Computed properties of V6CrGe (Pm-3)

The starting structure is a calculated one from the Alexandria database (agm003762231).

Method
The geometry is from r2SCAN (VASP, 500 eV cutoff) under symmetry constraints. Values from PBEsol (VASP), the machine-learned potential MACE-MPA-0 and SCAN (VASP) follow a separate relaxation.

Computing times, on virtual CPUs of a shared AMD EPYC server
Method | k-points | One run
r2SCAN (VASP) | 8×8×8 | not given
r2SCAN (GPAW) | 8×8×8 | 5.7 min on 8 CPUs
PBEsol (VASP) | 8×8×8 | not given
MS1 (VASP) | 8×8×8 | not given
SCAN (VASP) | 8×8×8 | not given
MACE-MPA-0 | n/a | under 1 s on 1 CPU
One run is the wall time to compute the 8-atom cell from scratch, at fixed geometry with those k-points, plus any analysis of its bands, orbitals and charges, which differs between methods.

The properties listed below are for a state with no moment on Cr. The density of states is a broadened average over interpolated bands, and can be 20% or more from the value at the Fermi level itself. The k-mesh alone can make changes of about 3% in the density of states, so its trend here is hardly resolved.

Properties
Property | Method and value
Formation energy (eV/atom) | r2SCAN gives −0.168, PBEsol gives −0.211, MACE-MPA-0 gives −0.173, SCAN gives −0.219
Volume per atom (Å³) | r2SCAN gives 13.04, PBEsol gives 12.77, MACE-MPA-0 gives 12.92, SCAN gives 12.89
Bulk modulus (GPa) | MACE-MPA-0 gives 144
Density of states at E_F (states/eV per atom) | r2SCAN gives 0.78, PBEsol gives 0.84, SCAN gives 0.76

It has no band gap in r2SCAN, and the states at the Fermi level are mainly V d.

Stability
At 0 K, MACE-MPA-0 finds no imaginary vibration in a supercell of 64 atoms.

Structure
data_V6CrGe
_symmetry_space_group_name_H-M 'Pm-3'
_symmetry_Int_Tables_number 200
_cell_length_a 4.707
_cell_length_b 4.707
_cell_length_c 4.707
_cell_angle_alpha 90
_cell_angle_beta 90
_cell_angle_gamma 90
loop_
_atom_site_label
_atom_site_fract_x
_atom_site_fract_y
_atom_site_fract_z
V1 0 0.5 0.2421
Cr1 0 0 0
Ge1 0.5 0.5 0.5